Relaxed structures: LiFeC2O6

In LiFeC2O6, one O atom in 24 was replaced by H, F or P. All runs used one cell of 40 atoms, in which the atoms and the lattice relaxed.

H substituting for O in LiFeC2O6 (R-3), 1 in 24, spin-polarized, not the ground state, relaxed in r2SCAN:
40
Lattice="0.021 -5.4571 -5.0977 4.6142 -2.6011 4.9417 -4.6494 -2.5968 4.9765" pbc="T T T"
O 0.726 -6.506 -1.392
O -1.258 -5.505 -1.363
C 0.027 -5.429 -1.399
O 0.604 -4.284 -1.41
Li -2.299 -4.005 -0.045
H -1.329 -6.668 1.006
C -2.429 -6.699 1.122
O -2.983 -7.823 1.163
O 1.672 -7.825 1.182
C 2.25 -6.674 1.208
O 3.524 -6.589 1.189
O -3.018 -5.594 1.187
O 1.52 -5.61 1.22
O -0.607 -3.809 1.258
C -0.02 -2.666 1.289
O 1.263 -2.603 1.297
O -0.713 -1.58 1.305
Fe 4.595 -5.319 2.408
Fe -2.324 -1.308 2.501
Fe 2.319 -1.337 2.478
Fe 0.123 -5.191 2.591
O -1.256 -8.003 3.416
O 0.691 -9.085 3.535
C 0.023 -7.985 3.516
O 0.637 -6.862 3.609
O -1.6 -5.082 3.603
O 3.011 -5.058 3.62
O -3.575 -4.062 3.634
C -2.3 -4.001 3.625
O 1.105 -3.939 3.724
C 2.393 -3.939 3.677
O -1.703 -2.858 3.661
O 3.016 -2.823 3.675
Li 0.107 -2.717 4.804
Li -2.345 -6.614 4.885
Li 4.599 -2.611 4.935
O -0.628 -6.368 6.216
C -0.031 -5.229 6.236
O -0.716 -4.143 6.206
O 1.253 -5.184 6.257

H substituting for O in LiFeC2O6 (R-3), 1 in 24, spin-polarized, not the ground state, relaxed in PBEsol:
40
Lattice="0.0199 -5.464 -5.0881 4.6183 -2.5971 4.9256 -4.6573 -2.5964 4.962" pbc="T T T"
O 0.729 -6.514 -1.402
O -1.264 -5.515 -1.352
C 0.023 -5.435 -1.4
O 0.602 -4.284 -1.409
Li -2.302 -4.015 -0.045
H -1.319 -6.66 1.038
C -2.433 -6.697 1.126
O -2.988 -7.826 1.159
O 1.662 -7.827 1.165
C 2.242 -6.677 1.203
O 3.521 -6.588 1.188
O -3.031 -5.591 1.175
O 1.511 -5.605 1.221
O -0.601 -3.818 1.273
C -0.017 -2.664 1.289
O 1.271 -2.6 1.292
O -0.716 -1.582 1.291
Fe 4.6 -5.322 2.391
Fe -2.331 -1.308 2.495
Fe 2.32 -1.333 2.464
Fe 0.133 -5.181 2.587
O -1.275 -8.006 3.402
O 0.683 -9.083 3.521
C 0.009 -7.986 3.491
O 0.622 -6.852 3.568
O -1.593 -5.092 3.579
O 3.017 -5.062 3.608
O -3.577 -4.074 3.613
C -2.298 -4.006 3.604
O 1.105 -3.941 3.703
C 2.401 -3.941 3.659
O -1.703 -2.862 3.65
O 3.02 -2.82 3.66
Li 0.098 -2.712 4.786
Li -2.347 -6.618 4.853
Li 4.606 -2.603 4.923
O -0.634 -6.373 6.194
C -0.035 -5.23 6.217
O 1.251 -5.181 6.231
O -0.726 -4.14 6.192

F substituting for O in LiFeC2O6 (R-3), 1 in 24, spin-polarized, not the ground state, relaxed in r2SCAN:
40
Lattice="-0.0038 -5.4075 -5.0467 4.6384 -2.6441 4.9865 -4.6397 -2.6492 4.985" pbc="T T T"
O -1.284 -5.453 -1.353
C 0.002 -5.39 -1.37
O 0.591 -4.249 -1.389
O 0.693 -6.471 -1.34
F -1.074 -6.689 1.136
O -2.955 -7.855 1.186
C -2.492 -6.722 1.185
O -2.996 -5.607 1.217
O 1.714 -7.834 1.264
C 2.303 -6.689 1.28
O 3.581 -6.617 1.258
O 1.592 -5.614 1.292
O -0.586 -3.825 1.283
C -0.003 -2.683 1.312
O 1.281 -2.618 1.325
O -0.697 -1.598 1.311
Fe 4.566 -5.314 2.513
Fe 2.336 -1.393 2.54
Fe -2.32 -1.326 2.491
Fe 0.108 -5.246 2.595
O 0.687 -9.114 3.624
O -1.279 -8.063 3.553
C 0.003 -8.022 3.607
O -1.617 -5.102 3.624
C -2.311 -4.019 3.647
O 0.605 -6.891 3.664
O 2.974 -5.1 3.708
O -3.589 -4.076 3.673
C 2.351 -3.981 3.736
O -1.716 -2.876 3.667
O 2.994 -2.873 3.729
O 1.066 -3.97 3.755
Li -2.326 -6.671 4.941
Li 2.337 -6.64 4.939
Li 0.056 -2.701 4.898
Li 4.603 -2.678 4.951
O -0.597 -6.445 6.285
C -0.004 -5.303 6.291
O 1.281 -5.254 6.3
O -0.693 -4.222 6.266

F substituting for O in LiFeC2O6 (R-3), 1 in 24, spin-polarized, not the ground state, relaxed in PBEsol:
40
Lattice="-0.0093 -5.4171 -5.0437 4.6421 -2.6383 4.9773 -4.646 -2.6511 4.9741" pbc="T T T"
O 0.694 -6.477 -1.353
O -1.291 -5.458 -1.359
C -0.004 -5.394 -1.379
O 0.588 -4.248 -1.39
Li -2.306 -4.009 -0.041
F -1.092 -6.708 1.113
O -2.978 -7.871 1.181
O 1.709 -7.838 1.25
C -2.502 -6.735 1.175
O -3.009 -5.614 1.21
C 2.296 -6.69 1.279
O 3.577 -6.609 1.259
O 1.578 -5.612 1.298
O -0.582 -3.837 1.297
C 0 -2.685 1.315
O 1.289 -2.62 1.329
O -0.698 -1.603 1.301
Fe 4.568 -5.314 2.503
Fe 2.337 -1.391 2.533
Fe 0.121 -5.229 2.604
O -1.298 -8.069 3.539
O 0.678 -9.115 3.61
C -0.012 -8.025 3.586
O 0.59 -6.885 3.633
O -1.611 -5.111 3.609
C -2.312 -4.024 3.63
O 2.981 -5.101 3.699
O -3.594 -4.09 3.653
C 2.36 -3.977 3.729
O -1.719 -2.879 3.658
O 3.001 -2.865 3.721
O 1.068 -3.966 3.751
Li -2.333 -6.678 4.909
Li 0.049 -2.694 4.888
Li 4.613 -2.669 4.946
O -0.601 -6.451 6.274
C -0.007 -5.304 6.281
O 1.28 -5.251 6.281
O -0.703 -4.22 6.26
Fe 2.319 -3.965 7.461

P substituting for O in LiFeC2O6 (R-3), 1 in 24, spin-polarized, not the ground state, relaxed in r2SCAN:
40
Lattice="0.0396 -5.6211 -5.2474 4.6946 -2.5711 4.956 -4.7393 -2.5431 5.0083" pbc="T T T"
O 0.852 -6.602 -1.548
O -1.193 -5.714 -1.461
C 0.078 -5.567 -1.512
O 0.603 -4.389 -1.477
Li 4.558 -8.134 -0.195
Li 2.241 -3.954 0.079
O -3.249 -7.894 1.063
O 3.63 -6.625 1.111
O -3.229 -5.648 1.15
O 1.786 -7.86 1.224
C -2.677 -6.778 1.189
C 2.353 -6.71 1.204
O -0.674 -3.795 1.189
C -0.063 -2.673 1.211
O 1.225 -2.651 1.168
P -0.864 -6.908 1.323
O 1.665 -5.618 1.252
O -0.716 -1.565 1.283
Fe 2.266 -1.399 2.343
Fe 4.636 -5.359 2.405
Fe 0.083 -5.266 2.461
Fe -2.32 -1.342 2.496
O -0.989 -7.952 2.708
C 0.242 -8.021 3.367
O 0.717 -9.162 3.526
O -1.613 -5.139 3.566
O 3.075 -5.034 3.617
O -3.607 -4.141 3.551
C -2.332 -4.068 3.564
O 1.129 -3.957 3.606
C 2.409 -3.928 3.63
O -1.758 -2.913 3.622
O 0.729 -6.917 3.69
O 3.019 -2.797 3.664
Li 0.04 -2.716 4.606
Li 2.29 -6.506 5.01
O -0.796 -4.161 6.135
O -0.654 -6.365 6.241
C -0.07 -5.212 6.219
O 1.212 -5.13 6.245

P substituting for O in LiFeC2O6 (R-3), 1 in 24, spin-polarized, not the ground state, relaxed in PBEsol:
40
Lattice="0.0578 -5.63 -5.2519 4.6838 -2.5722 4.9407 -4.7198 -2.5183 4.9982" pbc="T T T"
O 0.887 -6.62 -1.563
O -1.168 -5.739 -1.505
C 0.109 -5.579 -1.528
O 0.626 -4.402 -1.467
Li 4.547 -8.115 -0.178
Li 2.243 -3.944 0.072
O -3.2 -7.886 1.083
O 3.624 -6.63 1.078
O -3.202 -5.631 1.127
O 1.761 -7.852 1.21
C -2.636 -6.754 1.19
C 2.348 -6.709 1.191
O -0.662 -3.802 1.185
C -0.072 -2.665 1.21
O 1.223 -2.622 1.169
P -0.82 -6.873 1.302
O 1.667 -5.603 1.264
O -0.745 -1.565 1.268
Fe 2.265 -1.404 2.341
Fe 4.638 -5.359 2.387
Fe 0.101 -5.273 2.446
Fe -2.326 -1.327 2.508
O -0.961 -7.963 2.678
C 0.261 -8.021 3.333
O 0.753 -9.162 3.51
O -1.564 -5.138 3.541
O -3.564 -4.138 3.526
C -2.288 -4.059 3.541
O 3.073 -5.035 3.609
O 1.121 -3.953 3.564
C 2.407 -3.932 3.603
O -1.712 -2.904 3.599
O 3.016 -2.79 3.634
O 0.747 -6.907 3.655
Li 0.047 -2.711 4.6
Li 2.275 -6.489 5.007
O -0.803 -4.132 6.111
O -0.653 -6.343 6.202
C -0.074 -5.189 6.197
O 1.214 -5.096 6.237
